Relaxed structures: Sc4RuAg3

Films of Sc4RuAg3 with (110) faces were cut to different thicknesses. Each has the bulk's composition, and bare surfaces. Indices refer to the conventional cell of the ordered crystal (P4/mmm). The in-plane lattice was held at the bulk's, and all atoms relaxed.

Sc4RuAg3 (P4/mmm), relaxed in r2SCAN+rVV10:
{"group": "P4/mmm", "cell": {"a": 3.294, "c": 13.809}, "sites": [["Ag", "1d", 0.5, 0.5, 0.5], ["Ag", "2h", 0.5, 0.5, 0.2426], ["Ru", "1c", 0.5, 0.5, 0], ["Sc", "2g", 0, 0, 0.1092], ["Sc", "2g", 0, 0, 0.3712]]}

The (110) surface of Sc4RuAg3 (P4/mmm), 4.6 Å film, relaxed in r2SCAN:
16
Lattice="13.9009 0 0 0 4.6724 0 0 0 15.3081" pbc="T T F"
Sc 1.477 2.336 6.509
Sc 5.164 2.336 6.46
Sc 8.737 2.336 6.46
Sc 12.424 2.336 6.509
Ru 0 0 6.701
Ag 3.388 0 6.702
Ag 6.95 0 6.7
Ag 10.513 0 6.702
Ru 0 2.336 8.607
Ag 3.388 2.336 8.606
Ag 6.95 2.336 8.608
Ag 10.513 2.336 8.606
Sc 1.477 0 8.799
Sc 5.164 0 8.848
Sc 8.737 0 8.848
Sc 12.424 0 8.799

The (110) surface of Sc4RuAg3 (P4/mmm), 4.6 Å film, relaxed in PBEsol:
16
Lattice="13.7817 0 0 0 4.6255 0 0 0 15.3081" pbc="T T F"
Sc 1.468 2.313 6.506
Sc 5.118 2.313 6.454
Sc 8.664 2.313 6.454
Sc 12.314 2.313 6.506
Ru 0 0 6.72
Ag 3.358 0 6.72
Ag 6.891 0 6.722
Ag 10.423 0 6.72
Ru 0 2.313 8.588
Ag 3.358 2.313 8.588
Ag 6.891 2.313 8.586
Ag 10.423 2.313 8.588
Sc 1.468 0 8.803
Sc 12.314 0 8.803
Sc 5.118 0 8.854
Sc 8.664 0 8.854

The (110) surface of Sc4RuAg3 (P4/mmm), 6.9 Å film, relaxed in r2SCAN:
24
Lattice="13.9009 0 0 0 4.6724 0 0 0 17.6162" pbc="T T F"
Sc 5.178 2.336 6.434
Sc 8.723 2.336 6.434
Sc 1.496 2.336 6.528
Sc 12.404 2.336 6.528
Ag 3.362 0 6.634
Ag 6.95 0 6.63
Ag 10.539 0 6.634
Ru 0 0 6.685
Sc 1.504 0 8.808
Sc 5.168 0 8.808
Sc 8.733 0 8.808
Sc 12.397 0 8.808
Ru 0 2.336 8.808
Ag 3.417 2.336 8.808
Ag 6.95 2.336 8.808
Ag 10.483 2.336 8.808
Ru 0 0 10.931
Ag 3.362 0 10.982
Ag 6.95 0 10.986
Ag 10.539 0 10.982
Sc 1.496 2.336 11.088
Sc 12.404 2.336 11.088
Sc 5.178 2.336 11.182
Sc 8.723 2.336 11.182

The (110) surface of Sc4RuAg3 (P4/mmm), 6.9 Å film, relaxed in PBEsol:
24
Lattice="13.7817 0 0 0 4.6255 0 0 0 17.6162" pbc="T T F"
Sc 1.483 2.313 6.538
Sc 5.123 2.313 6.452
Sc 8.659 2.313 6.452
Sc 12.298 2.313 6.538
Ru 0 0 6.706
Ag 3.327 0 6.65
Ag 6.891 0 6.669
Ag 10.454 0 6.65
Sc 1.497 0 8.808
Sc 5.113 0 8.808
Sc 8.668 0 8.808
Sc 12.285 0 8.808
Ru 0 2.313 8.808
Ag 3.382 2.313 8.808
Ag 6.891 2.313 8.808
Ag 10.4 2.313 8.808
Ru 0 0 10.911
Ag 6.891 0 10.947
Ag 3.327 0 10.966
Ag 10.454 0 10.966
Sc 1.483 2.313 11.079
Sc 12.298 2.313 11.079
Sc 5.123 2.313 11.164
Sc 8.659 2.313 11.164

The (110) surface of Sc4RuAg3 (P4/mmm), 9.2 Å film, relaxed in r2SCAN:
32
Lattice="13.9009 0 0 0 4.6724 0 0 0 19.9243" pbc="T T F"
Sc 5.177 2.336 6.352
Sc 8.724 2.336 6.352
Sc 1.492 2.336 6.544
Sc 12.409 2.336 6.544
Ag 3.371 0 6.638
Ag 6.95 0 6.556
Ag 10.53 0 6.638
Ru 0 0 6.734
Ag 6.95 2.336 8.608
Ag 3.454 2.336 8.723
Ag 10.447 2.336 8.723
Sc 1.531 0 8.839
Sc 5.212 0 8.788
Sc 8.689 0 8.788
Sc 12.37 0 8.839
Ru 0 2.336 8.818
Ru 0 0 11.107
Sc 1.531 2.336 11.085
Sc 5.212 2.336 11.136
Sc 8.689 2.336 11.136
Sc 12.37 2.336 11.085
Ag 3.454 0 11.201
Ag 10.447 0 11.201
Ag 6.95 0 11.316
Ru 0 2.336 13.191
Ag 3.371 2.336 13.286
Ag 10.53 2.336 13.286
Sc 1.492 0 13.38
Sc 12.409 0 13.38
Ag 6.95 2.336 13.368
Sc 5.177 0 13.572
Sc 8.724 0 13.572

The (110) surface of Sc4RuAg3 (P4/mmm), 9.2 Å film, relaxed in PBEsol:
32
Lattice="13.7817 0 0 0 4.6255 0 0 0 19.9243" pbc="T T F"
Sc 5.12 2.313 6.375
Sc 8.662 2.313 6.375
Ag 6.891 0 6.599
Sc 1.478 2.313 6.564
Sc 12.303 2.313 6.564
Ag 3.341 0 6.672
Ag 10.441 0 6.672
Ru 0 0 6.766
Ag 6.891 2.313 8.594
Ag 3.421 2.313 8.729
Ag 10.361 2.313 8.729
Sc 5.166 0 8.809
Sc 8.615 0 8.809
Ru 0 2.313 8.823
Sc 1.524 0 8.852
Sc 12.258 0 8.852
Ru 0 0 11.101
Sc 1.524 2.313 11.073
Sc 5.166 2.313 11.116
Sc 8.615 2.313 11.116
Sc 12.258 2.313 11.073
Ag 3.421 0 11.195
Ag 10.361 0 11.195
Ag 6.891 0 11.33
Ru 0 2.313 13.158
Ag 3.341 2.313 13.253
Ag 6.891 2.313 13.325
Ag 10.441 2.313 13.253
Sc 1.478 0 13.361
Sc 12.303 0 13.361
Sc 5.12 0 13.549
Sc 8.662 0 13.549

The (110) surface of Sc4RuAg3 (P4/mmm), 11.5 Å film, relaxed in r2SCAN:
40
Lattice="13.9009 0 0 0 4.6724 0 0 0 22.2323" pbc="T T F"
Sc 5.177 2.336 6.359
Sc 8.724 2.336 6.359
Ag 6.95 0 6.548
Sc 1.49 2.336 6.538
Sc 12.411 2.336 6.538
Ag 3.351 0 6.615
Ag 10.549 0 6.615
Ru 0 0 6.726
Ag 3.425 2.336 8.73
Ag 6.95 2.336 8.66
Ag 10.476 2.336 8.73
Sc 1.518 0 8.836
Sc 5.189 0 8.751
Sc 8.712 0 8.751
Sc 12.383 0 8.836
Ru 0 2.336 8.844
Ru 0 0 11.116
Ag 3.435 0 11.116
Ag 6.95 0 11.116
Ag 10.466 0 11.116
Sc 1.537 2.336 11.116
Sc 5.206 2.336 11.116
Sc 8.695 2.336 11.116
Sc 12.364 2.336 11.116
Sc 1.518 0 13.396
Sc 12.383 0 13.396
Ru 0 2.336 13.389
Sc 5.189 0 13.482
Sc 8.712 0 13.482
Ag 3.425 2.336 13.503
Ag 10.476 2.336 13.503
Ag 6.95 2.336 13.572
Ru 0 0 15.506
Ag 3.351 0 15.618
Ag 10.549 0 15.618
Ag 6.95 0 15.684
Sc 1.49 2.336 15.694
Sc 12.411 2.336 15.694
Sc 5.177 2.336 15.873
Sc 8.724 2.336 15.873

The (110) surface of Sc4RuAg3 (P4/mmm), 11.5 Å film, relaxed in PBEsol:
40
Lattice="13.7817 0 0 0 4.6255 0 0 0 22.2323" pbc="T T F"
Sc 5.119 2.313 6.402
Sc 8.663 2.313 6.402
Ag 6.891 0 6.608
Sc 1.477 2.313 6.566
Sc 12.305 2.313 6.566
Ag 3.318 0 6.658
Ag 10.463 0 6.658
Ru 0 0 6.77
Ag 6.891 2.313 8.675
Sc 5.137 0 8.782
Sc 8.645 0 8.782
Ag 3.388 2.313 8.751
Ag 10.394 2.313 8.751
Sc 1.509 0 8.858
Sc 12.272 0 8.858
Ru 0 2.313 8.86
Ru 0 0 11.116
Ag 3.398 0 11.116
Ag 6.891 0 11.116
Ag 10.384 0 11.116
Sc 1.527 2.313 11.116
Sc 5.155 2.313 11.116
Sc 8.627 2.313 11.116
Sc 12.254 2.313 11.116
Sc 1.509 0 13.375
Sc 12.272 0 13.375
Ru 0 2.313 13.372
Sc 5.137 0 13.45
Sc 8.645 0 13.45
Ag 3.388 2.313 13.482
Ag 10.394 2.313 13.482
Ag 6.891 2.313 13.557
Ru 0 0 15.462
Ag 3.318 0 15.575
Ag 6.891 0 15.624
Ag 10.463 0 15.575
Sc 1.477 2.313 15.666
Sc 12.305 2.313 15.666
Sc 5.119 2.313 15.83
Sc 8.663 2.313 15.83

The (110) surface of Sc4RuAg3 (P4/mmm), 11.5 Å film, relaxed in r2SCAN+rVV10:
40
Lattice="13.8099 0 0 0 4.6576 0 0 0 22.2323" pbc="T T F"
Sc 5.138 2.329 6.358
Sc 8.672 2.329 6.358
Sc 1.489 2.329 6.535
Sc 12.321 2.329 6.535
Ag 3.329 0 6.627
Ag 6.905 0 6.565
Ag 10.481 0 6.627
Ru 0 0 6.731
Ag 3.399 2.329 8.736
Ag 6.905 2.329 8.664
Ag 10.411 2.329 8.736
Sc 1.514 0 8.842
Sc 5.153 0 8.76
Sc 8.657 0 8.76
Sc 12.296 0 8.842
Ru 0 2.329 8.848
Ru 0 0 11.116
Ag 3.409 0 11.116
Ag 6.905 0 11.116
Ag 10.401 0 11.116
Sc 1.534 2.329 11.116
Sc 5.17 2.329 11.116
Sc 8.64 2.329 11.116
Sc 12.276 2.329 11.116
Sc 1.514 0 13.391
Sc 12.296 0 13.391
Ru 0 2.329 13.385
Sc 5.153 0 13.472
Sc 8.657 0 13.472
Ag 3.399 2.329 13.496
Ag 10.411 2.329 13.496
Ag 6.905 2.329 13.569
Ru 0 0 15.501
Ag 3.329 0 15.605
Ag 10.481 0 15.605
Ag 6.905 0 15.667
Sc 1.489 2.329 15.697
Sc 12.321 2.329 15.697
Sc 5.138 2.329 15.875
Sc 8.672 2.329 15.875
